Relaxed structures: Hf2Si3C5

In Hf2Si3C5, every Hf atom was replaced by Zr or Nb. Each began in the structure of Hf2Si3C5, and the atoms and the lattice relaxed within its symmetry.

Hf2Si3C5 (R3m), unstable to distortion according to a learned potential, relaxed in PBEsol (VASP):
{"group": "R3m", "cell": {"a": 3.241, "c": 40.902}, "sites": [["C", "3a", 0, 0, 0.0086], ["C", "3a", 0, 0, 0.1301], ["C", "3a", 0, 0, 0.4028], ["C", "3a", 0, 0, 0.5994], ["C", "3a", 0, 0, 0.8573], ["Hf", "3a", 0, 0, 0.5465], ["Hf", "3a", 0, 0, 0.9545], ["Si", "3a", 0, 0, 0.0836], ["Si", "3a", 0, 0, 0.3559], ["Si", "3a", 0, 0, 0.8114]]}
